Tetragonal AgZn2BO4 from first principles

The starting structure is a calculated one from the Alexandria database (agm004872151).

VASP relaxed the cell in r2SCAN, with PBE PAW potentials (B, O, Zn, Ag), a 520 eV cutoff, Gaussian smearing of 0.02 eV. That geometry also served for the hybrid HSE06 (VASP). A copy was also relaxed with PBEsol (VASP) and the machine-learned potential MACE-MPA-0.

Computing times, on virtual CPUs of a shared Intel Xeon server
Method | k-points | One run
r2SCAN (VASP) | 8×8×8 | not given
r2SCAN (GPAW) | 8×8×8 | 6.3 min on 8 CPUs
PBEsol (VASP) | 8×8×8 | not given
LAK (VASP) | 8×8×8 | not given
HLE17 (VASP) | 8×8×8 | not given
HSE03 (VASP) | 4×4×4 | not given
HSE06 (VASP) | 4×4×4 | not given
MACE-MPA-0 | n/a | under 1 s on 1 CPU
One run is the wall time to compute the 8-atom cell from scratch, at fixed geometry with those k-points, plus any analysis of its bands, orbitals and charges, which differs between methods.

data_AgZn2BO4
_symmetry_space_group_name_H-M 'I-42m'
_symmetry_Int_Tables_number 121
_cell_length_a 4.761
_cell_length_b 4.761
_cell_length_c 7.361
_cell_angle_alpha 90
_cell_angle_beta 90
_cell_angle_gamma 90
loop_
_atom_site_label
_atom_site_fract_x
_atom_site_fract_y
_atom_site_fract_z
B1 0 0 0.5
O1 0.3215 0.3215 0.1192
Zn1 0 0.5 0.25
Ag1 0 0 0

Zn has 4 O at 2.00 Å; Ag has 4 O at 2.34 Å; B has 4 O at 1.49 Å.

Property | r2SCAN | HSE06 | PBEsol | MACE-MPA-0
Band gap (eV) | 0.91 | 2.12 | 0.38 | n/a
Formation energy (eV/atom) | −1.661 | n/a | −1.527 | −1.573
Volume per atom (Å³) | 10.43 | n/a | 10.37 | 10.88
Bulk modulus (GPa) | n/a | n/a | 163 | 145
Harmonic-mean electron mass (m_e) | 0.299 | n/a | 0.273 | n/a
Harmonic-mean hole mass (m_e) | 1.44 | n/a | 1.42 | n/a
Shear modulus (GPa) | n/a | n/a | 45 | 50
Debye temperature from elasticity (K) | n/a | n/a | 414 | 435
Highest TO phonon at Γ (cm⁻¹) | n/a | n/a | 872 | 828

In r2SCAN the gap is indirect; the valence edge is mainly O p and Ag d; the conduction edge is mainly O s, Zn s and Ag s.

At 0 K, PBEsol finds no imaginary vibration at the zone centre.